Relaxed structures: Ru2PtNiAl4

In Ru2PtNiAl4, one Ru atom in 8 (14-fold site) was replaced by Mn, Pd or In. All runs used one cell of 32 atoms, in which the atoms and the lattice relaxed.

Mn substituting for Ru (14-fold site) in Ru2PtNiAl4 (P4mm), 1 in 8, spin-polarized, relaxed in r2SCAN:
{"group": "I4mm", "cell": {"a": 6.04, "c": 23.172}, "sites": [["Al", "8c", 0.2398, 0.2398, 0.8124], ["Al", "8c", 0.2431, 0.2431, 0.9395], ["Al", "8c", 0.2467, 0.2467, 0.1916], ["Al", "8c", 0.2481, 0.2481, 0.5568], ["Mn", "2a", 0, 0, 0.3758], ["Ni", "2a", 0, 0, 0.0024], ["Ni", "2a", 0, 0, 0.4969], ["Ni", "4b", 0, 0.5, 0.0011], ["Pt", "2a", 0, 0, 0.1219], ["Pt", "2a", 0, 0, 0.6206], ["Pt", "4b", 0, 0.5, 0.1209], ["Ru", "2a", 0, 0, 0.255], ["Ru", "2a", 0, 0, 0.7469], ["Ru", "2a", 0, 0, 0.8789], ["Ru", "4b", 0, 0.5, 0.2492], ["Ru", "4b", 0, 0.5, 0.3791]]}

Mn substituting for Ru (14-fold site) in Ru2PtNiAl4 (P4mm), 1 in 8, spin-polarized, relaxed in PBEsol:
{"group": "I4mm", "cell": {"a": 6.026, "c": 23.086}, "sites": [["Al", "8c", 0.2417, 0.2417, 0.8132], ["Al", "8c", 0.2461, 0.2461, 0.9388], ["Al", "8c", 0.2473, 0.2473, 0.1916], ["Al", "8c", 0.2487, 0.2487, 0.5566], ["Mn", "2a", 0, 0, 0.3757], ["Ni", "2a", 0, 0, 0.0018], ["Ni", "2a", 0, 0, 0.4971], ["Ni", "4b", 0, 0.5, 0.0009], ["Pt", "2a", 0, 0, 0.122], ["Pt", "2a", 0, 0, 0.6205], ["Pt", "4b", 0, 0.5, 0.121], ["Ru", "2a", 0, 0, 0.2551], ["Ru", "2a", 0, 0, 0.7475], ["Ru", "2a", 0, 0, 0.8792], ["Ru", "4b", 0, 0.5, 0.2494], ["Ru", "4b", 0, 0.5, 0.3789]]}

Mn substituting for Ru (14-fold site) in Ru2PtNiAl4 (P4mm), 1 in 8, spin-polarized, relaxed in r2SCAN+rVV10:
{"group": "I4mm", "cell": {"a": 6.026, "c": 23.123}, "sites": [["Al", "8c", 0.24, 0.24, 0.8125], ["Al", "8c", 0.2434, 0.2434, 0.9396], ["Al", "8c", 0.2468, 0.2468, 0.1915], ["Al", "8c", 0.2482, 0.2482, 0.5568], ["Mn", "2a", 0, 0, 0.3758], ["Ni", "2a", 0, 0, 0.0024], ["Ni", "2a", 0, 0, 0.497], ["Ni", "4b", 0, 0.5, 0.0011], ["Pt", "2a", 0, 0, 0.1219], ["Pt", "2a", 0, 0, 0.6206], ["Pt", "4b", 0, 0.5, 0.1209], ["Ru", "2a", 0, 0, 0.2549], ["Ru", "2a", 0, 0, 0.7469], ["Ru", "2a", 0, 0, 0.8789], ["Ru", "4b", 0, 0.5, 0.2492], ["Ru", "4b", 0, 0.5, 0.379]]}

Mn substituting for Ru (14-fold site) in Ru2PtNiAl4 (P4mm), 1 in 8, spin-polarized, relaxed in HSE06:
{"group": "I4mm", "cell": {"a": 6.042, "c": 23.118}, "sites": [["Al", "8c", 0.238, 0.238, 0.8118], ["Al", "8c", 0.2406, 0.2406, 0.9391], ["Al", "8c", 0.2466, 0.2466, 0.1923], ["Al", "8c", 0.2478, 0.2478, 0.5569], ["Mn", "2a", 0, 0, 0.3753], ["Ni", "2a", 0, 0, 0.0029], ["Ni", "2a", 0, 0, 0.4973], ["Ni", "4b", 0, 0.5, 0.0014], ["Pt", "2a", 0, 0, 0.1218], ["Pt", "2a", 0, 0, 0.6206], ["Pt", "4b", 0, 0.5, 0.1208], ["Ru", "2a", 0, 0, 0.2546], ["Ru", "2a", 0, 0, 0.7466], ["Ru", "2a", 0, 0, 0.8786], ["Ru", "4b", 0, 0.5, 0.2491], ["Ru", "4b", 0, 0.5, 0.3795]]}

Mn substituting for Ru (14-fold site) in Ru2PtNiAl4 (P4mm), 1 in 8, spin-polarized, relaxed in HSEsol:
{"group": "I4mm", "cell": {"a": 6.001, "c": 22.982}, "sites": [["Al", "8c", 0.2389, 0.2389, 0.8121], ["Al", "8c", 0.2415, 0.2415, 0.9391], ["Al", "8c", 0.2467, 0.2467, 0.1922], ["Al", "8c", 0.2479, 0.2479, 0.5567], ["Mn", "2a", 0, 0, 0.3755], ["Ni", "2a", 0, 0, 0.0027], ["Ni", "2a", 0, 0, 0.4974], ["Ni", "4b", 0, 0.5, 0.0013], ["Pt", "2a", 0, 0, 0.1217], ["Pt", "2a", 0, 0, 0.6207], ["Pt", "4b", 0, 0.5, 0.1208], ["Ru", "2a", 0, 0, 0.2544], ["Ru", "2a", 0, 0, 0.7468], ["Ru", "2a", 0, 0, 0.8788], ["Ru", "4b", 0, 0.5, 0.2492], ["Ru", "4b", 0, 0.5, 0.3794]]}

Pd substituting for Ru (14-fold site) in Ru2PtNiAl4 (P4mm), 1 in 8, relaxed in r2SCAN:
{"group": "I4mm", "cell": {"a": 6.038, "c": 23.175}, "sites": [["Al", "8c", 0.2435, 0.2435, 0.8128], ["Al", "8c", 0.2442, 0.2442, 0.9389], ["Al", "8c", 0.2482, 0.2482, 0.1916], ["Al", "8c", 0.2487, 0.2487, 0.5567], ["Ni", "2a", 0, 0, 0.0022], ["Ni", "2a", 0, 0, 0.4993], ["Ni", "4b", 0, 0.5, 0.0007], ["Pd", "2a", 0, 0, 0.3783], ["Pt", "2a", 0, 0, 0.1214], ["Pt", "2a", 0, 0, 0.6209], ["Pt", "4b", 0, 0.5, 0.1208], ["Ru", "2a", 0, 0, 0.2513], ["Ru", "2a", 0, 0, 0.7477], ["Ru", "2a", 0, 0, 0.8787], ["Ru", "4b", 0, 0.5, 0.2495], ["Ru", "4b", 0, 0.5, 0.3792]]}

Pd substituting for Ru (14-fold site) in Ru2PtNiAl4 (P4mm), 1 in 8, relaxed in PBEsol:
{"group": "I4mm", "cell": {"a": 6.03, "c": 23.118}, "sites": [["Al", "8c", 0.2438, 0.2438, 0.8129], ["Al", "8c", 0.2446, 0.2446, 0.9388], ["Al", "8c", 0.2484, 0.2484, 0.1915], ["Al", "8c", 0.2488, 0.2488, 0.5567], ["Ni", "2a", 0, 0, 0.0021], ["Ni", "2a", 0, 0, 0.4993], ["Ni", "4b", 0, 0.5, 0.0007], ["Pd", "2a", 0, 0, 0.3782], ["Pt", "2a", 0, 0, 0.1214], ["Pt", "2a", 0, 0, 0.621], ["Pt", "4b", 0, 0.5, 0.1209], ["Ru", "2a", 0, 0, 0.2513], ["Ru", "2a", 0, 0, 0.7478], ["Ru", "2a", 0, 0, 0.8787], ["Ru", "4b", 0, 0.5, 0.2496], ["Ru", "4b", 0, 0.5, 0.3792]]}

Pd substituting for Ru (14-fold site) in Ru2PtNiAl4 (P4mm), 1 in 8, relaxed in r2SCAN+rVV10:
{"group": "I4mm", "cell": {"a": 6.024, "c": 23.126}, "sites": [["Al", "8c", 0.2436, 0.2436, 0.8129], ["Al", "8c", 0.2443, 0.2443, 0.9389], ["Al", "8c", 0.2483, 0.2483, 0.1915], ["Al", "8c", 0.2487, 0.2487, 0.5567], ["Ni", "2a", 0, 0, 0.0022], ["Ni", "2a", 0, 0, 0.4993], ["Ni", "4b", 0, 0.5, 0.0007], ["Pd", "2a", 0, 0, 0.3783], ["Pt", "2a", 0, 0, 0.1214], ["Pt", "2a", 0, 0, 0.6209], ["Pt", "4b", 0, 0.5, 0.1208], ["Ru", "2a", 0, 0, 0.2513], ["Ru", "2a", 0, 0, 0.7477], ["Ru", "2a", 0, 0, 0.8787], ["Ru", "4b", 0, 0.5, 0.2495], ["Ru", "4b", 0, 0.5, 0.3791]]}

Pd substituting for Ru (14-fold site) in Ru2PtNiAl4 (P4mm), 1 in 8, relaxed in HSE06:
{"group": "I4mm", "cell": {"a": 6.03, "c": 23.121}, "sites": [["Al", "8c", 0.2428, 0.2428, 0.8126], ["Al", "8c", 0.2434, 0.2434, 0.9381], ["Al", "8c", 0.248, 0.248, 0.1924], ["Al", "8c", 0.2486, 0.2486, 0.5568], ["Ni", "2a", 0, 0, 0.0024], ["Ni", "2a", 0, 0, 0.4994], ["Ni", "4b", 0, 0.5, 0.001], ["Pd", "2a", 0, 0, 0.3783], ["Pt", "2a", 0, 0, 0.1213], ["Pt", "2a", 0, 0, 0.6208], ["Pt", "4b", 0, 0.5, 0.1207], ["Ru", "2a", 0, 0, 0.2511], ["Ru", "2a", 0, 0, 0.7475], ["Ru", "2a", 0, 0, 0.8787], ["Ru", "4b", 0, 0.5, 0.2494], ["Ru", "4b", 0, 0.5, 0.3794]]}

Pd substituting for Ru (14-fold site) in Ru2PtNiAl4 (P4mm), 1 in 8, relaxed in HSEsol:
{"group": "I4mm", "cell": {"a": 5.991, "c": 22.983}, "sites": [["Al", "8c", 0.2431, 0.2431, 0.8127], ["Al", "8c", 0.2436, 0.2436, 0.9383], ["Al", "8c", 0.248, 0.248, 0.1923], ["Al", "8c", 0.2487, 0.2487, 0.5566], ["Ni", "2a", 0, 0, 0.0024], ["Ni", "2a", 0, 0, 0.4993], ["Ni", "4b", 0, 0.5, 0.001], ["Pd", "2a", 0, 0, 0.3783], ["Pt", "2a", 0, 0, 0.1213], ["Pt", "2a", 0, 0, 0.6208], ["Pt", "4b", 0, 0.5, 0.1208], ["Ru", "2a", 0, 0, 0.2512], ["Ru", "2a", 0, 0, 0.7475], ["Ru", "2a", 0, 0, 0.8787], ["Ru", "4b", 0, 0.5, 0.2494], ["Ru", "4b", 0, 0.5, 0.3794]]}

In substituting for Ru (14-fold site) in Ru2PtNiAl4 (P4mm), 1 in 8, relaxed in r2SCAN:
{"group": "I4mm", "cell": {"a": 6.085, "c": 23.223}, "sites": [["Al", "8c", 0.233, 0.233, 0.8096], ["Al", "8c", 0.2335, 0.2335, 0.9423], ["Al", "8c", 0.2457, 0.2457, 0.1905], ["Al", "8c", 0.2467, 0.2467, 0.5577], ["In", "2a", 0, 0, 0.3763], ["Ni", "2a", 0, 0, 0.005], ["Ni", "2a", 0, 0, 0.4975], ["Ni", "4b", 0, 0.5, 0.0013], ["Pt", "2a", 0, 0, 0.1224], ["Pt", "2a", 0, 0, 0.6207], ["Pt", "4b", 0, 0.5, 0.1207], ["Ru", "2a", 0, 0, 0.2544], ["Ru", "2a", 0, 0, 0.7448], ["Ru", "2a", 0, 0, 0.8779], ["Ru", "4b", 0, 0.5, 0.2486], ["Ru", "4b", 0, 0.5, 0.3794]]}

In substituting for Ru (14-fold site) in Ru2PtNiAl4 (P4mm), 1 in 8, relaxed in PBEsol:
{"group": "I4mm", "cell": {"a": 6.074, "c": 23.18}, "sites": [["Al", "8c", 0.2332, 0.2332, 0.8097], ["Al", "8c", 0.2339, 0.2339, 0.9424], ["Al", "8c", 0.2457, 0.2457, 0.1904], ["Al", "8c", 0.2467, 0.2467, 0.5576], ["In", "2a", 0, 0, 0.3763], ["Ni", "2a", 0, 0, 0.0051], ["Ni", "2a", 0, 0, 0.4976], ["Ni", "4b", 0, 0.5, 0.0012], ["Pt", "2a", 0, 0, 0.1224], ["Pt", "2a", 0, 0, 0.6209], ["Pt", "4b", 0, 0.5, 0.1208], ["Ru", "2a", 0, 0, 0.2545], ["Ru", "2a", 0, 0, 0.7447], ["Ru", "2a", 0, 0, 0.8779], ["Ru", "4b", 0, 0.5, 0.2487], ["Ru", "4b", 0, 0.5, 0.3793]]}

In substituting for Ru (14-fold site) in Ru2PtNiAl4 (P4mm), 1 in 8, relaxed in r2SCAN+rVV10:
{"group": "I4mm", "cell": {"a": 6.07, "c": 23.179}, "sites": [["Al", "8c", 0.2332, 0.2332, 0.8097], ["Al", "8c", 0.2338, 0.2338, 0.9424], ["Al", "8c", 0.2457, 0.2457, 0.1905], ["Al", "8c", 0.2467, 0.2467, 0.5577], ["In", "2a", 0, 0, 0.3763], ["Ni", "2a", 0, 0, 0.005], ["Ni", "2a", 0, 0, 0.4976], ["Ni", "4b", 0, 0.5, 0.0013], ["Pt", "2a", 0, 0, 0.1223], ["Pt", "2a", 0, 0, 0.6208], ["Pt", "4b", 0, 0.5, 0.1208], ["Ru", "2a", 0, 0, 0.2543], ["Ru", "2a", 0, 0, 0.7448], ["Ru", "2a", 0, 0, 0.878], ["Ru", "4b", 0, 0.5, 0.2487], ["Ru", "4b", 0, 0.5, 0.3793]]}

In substituting for Ru (14-fold site) in Ru2PtNiAl4 (P4mm), 1 in 8, relaxed in HSE06:
{"group": "I4mm", "cell": {"a": 6.078, "c": 23.15}, "sites": [["Al", "8c", 0.2324, 0.2324, 0.8095], ["Al", "8c", 0.2328, 0.2328, 0.9419], ["Al", "8c", 0.2457, 0.2457, 0.1911], ["Al", "8c", 0.2469, 0.2469, 0.5576], ["In", "2a", 0, 0, 0.3761], ["Ni", "2a", 0, 0, 0.005], ["Ni", "2a", 0, 0, 0.4971], ["Ni", "4b", 0, 0.5, 0.0016], ["Pt", "2a", 0, 0, 0.1226], ["Pt", "2a", 0, 0, 0.6204], ["Pt", "4b", 0, 0.5, 0.1206], ["Ru", "2a", 0, 0, 0.2543], ["Ru", "2a", 0, 0, 0.7449], ["Ru", "2a", 0, 0, 0.8779], ["Ru", "4b", 0, 0.5, 0.2486], ["Ru", "4b", 0, 0.5, 0.3797]]}

In substituting for Ru (14-fold site) in Ru2PtNiAl4 (P4mm), 1 in 8, relaxed in HSEsol:
{"group": "I4mm", "cell": {"a": 6.038, "c": 23.02}, "sites": [["Al", "8c", 0.2327, 0.2327, 0.8096], ["Al", "8c", 0.2332, 0.2332, 0.942], ["Al", "8c", 0.2458, 0.2458, 0.1911], ["Al", "8c", 0.2469, 0.2469, 0.5574], ["In", "2a", 0, 0, 0.3761], ["Ni", "2a", 0, 0, 0.005], ["Ni", "2a", 0, 0, 0.4972], ["Ni", "4b", 0, 0.5, 0.0015], ["Pt", "2a", 0, 0, 0.1224], ["Pt", "2a", 0, 0, 0.6206], ["Pt", "4b", 0, 0.5, 0.1206], ["Ru", "2a", 0, 0, 0.2543], ["Ru", "2a", 0, 0, 0.745], ["Ru", "2a", 0, 0, 0.878], ["Ru", "4b", 0, 0.5, 0.2487], ["Ru", "4b", 0, 0.5, 0.3796]]}
